Relaxed structures: ZnO

In ZnO, a fraction x of the Zn atoms was replaced by Mg. Every composition used one cell of 12 atoms with 6 of these sites, and the atoms and the lattice relaxed.

ZnO (P63mc), relaxed in r2SCAN (VASP):
{"group": "P6_3mc", "cell": {"a": 3.243, "c": 5.219}, "sites": [["O", "2b", "1/3", "2/3", 0.1207], ["Zn", "2b", "1/3", "2/3", 0.5003]]}

ZnO (P63mc), relaxed in AM05 (Quantum ESPRESSO):
{"group": "P6_3mc", "cell": {"a": 3.238, "c": 5.225}, "sites": [["O", "2b", "1/3", "2/3", 0.879], ["Zn", "2b", "1/3", "2/3", 0.5]]}

ZnO (P63mc), relaxed in BEEF-vdW (VASP):
{"group": "P6_3mc", "cell": {"a": 3.302, "c": 5.337}, "sites": [["O", "2b", "1/3", "2/3", 0.8789], ["Zn", "2b", "1/3", "2/3", 0.5001]]}

MgZn5O6 (P31m), relaxed in r2SCAN (VASP):
{"group": "P31m", "cell": {"a": 5.623, "c": 5.2}, "sites": [["Mg", "1a", 0, 0, 0.9993], ["O", "1a", 0, 0, 0.3779], ["O", "2b", "1/3", "2/3", 0.3797], ["O", "3c", 0, 0.3311, 0.8812], ["Zn", "2b", "1/3", "2/3", 0.997], ["Zn", "3c", 0, 0.3334, 0.5]]}

Mg2ZnO3 (Cmc21), relaxed in r2SCAN (VASP):
{"group": "Cmc2_1", "cell": {"a": 9.781, "b": 5.644, "c": 5.129}, "sites": [["Mg", "8b", 0.1664, 0.3322, 0.997], ["O", "4a", 0, 0.168, 0.8843], ["O", "8b", 0.1682, 0.3356, 0.3821], ["Zn", "4a", 0, 0.1679, 0.4945]]}

Mg2ZnO3 (Cmc21), relaxed in PBEsol (VASP):
{"group": "Cmc2_1", "cell": {"a": 9.793, "b": 5.651, "c": 5.144}, "sites": [["Mg", "8b", 0.1662, 0.3316, 0.5028], ["O", "4a", 0, 0.1665, 0.6173], ["O", "8b", 0.1677, 0.3354, 0.1175], ["Zn", "4a", 0, 0.168, 0.0051]]}

Mg2ZnO3 (Cmc21), relaxed in AM05 (Quantum ESPRESSO):
{"group": "Cmc2_1", "cell": {"a": 9.816, "b": 5.664, "c": 5.157}, "sites": [["Mg", "8b", 0.166, 0.3315, 0.9972], ["O", "4a", 0, 0.1658, 0.882], ["O", "8b", 0.1674, 0.3351, 0.3828], ["Zn", "4a", 0, 0.1678, 0.4949]]}

Mg2ZnO3 (Cmc21), relaxed in BEEF-vdW (VASP):
{"group": "Cmc2_1", "cell": {"a": 9.91, "b": 5.72, "c": 5.235}, "sites": [["Mg", "8b", 0.1666, 0.3324, 0.5019], ["O", "4a", 0, 0.1696, 0.6156], ["O", "8b", 0.169, 0.3365, 0.1195], ["Zn", "4a", 0, 0.1682, 0.0047]]}

Mg2ZnO3 (Cmc21), relaxed in LDA (SIESTA):
{"group": "Cmc2_1", "cell": {"a": 9.772, "b": 5.636, "c": 5.043}, "sites": [["Mg", "8b", 0.1658, 0.3313, 0.9942], ["O", "4a", 0, 0.1647, 0.8838], ["O", "8b", 0.1667, 0.3343, 0.3859], ["Zn", "4a", 0, 0.1671, 0.4929]]}

Mg5ZnO6 (P31m), relaxed in r2SCAN (VASP):
{"group": "P31m", "cell": {"a": 5.665, "c": 5.083}, "sites": [["Mg", "2b", "1/3", "2/3", 0.496], ["Mg", "3c", 0, 0.6671, 0.9935], ["O", "1a", 0, 0, 0.8873], ["O", "2b", "1/3", "2/3", 0.8851], ["O", "3c", 0, 0.6638, 0.3835], ["Zn", "1a", 0, 0, 0.4935]]}

MgO (P63mc), relaxed in AM05 (Quantum ESPRESSO):
{"group": "P6_3mc", "cell": {"a": 3.307, "c": 5.055}, "sites": [["Mg", "2b", "1/3", "2/3", 0.5082], ["O", "2b", "1/3", "2/3", 0.1128]]}

MgO (P63mc), relaxed in BEEF-vdW (VASP):
{"group": "P6_3mc", "cell": {"a": 3.316, "c": 5.143}, "sites": [["Mg", "2b", "1/3", "2/3", 0.5059], ["O", "2b", "1/3", "2/3", 0.1151]]}
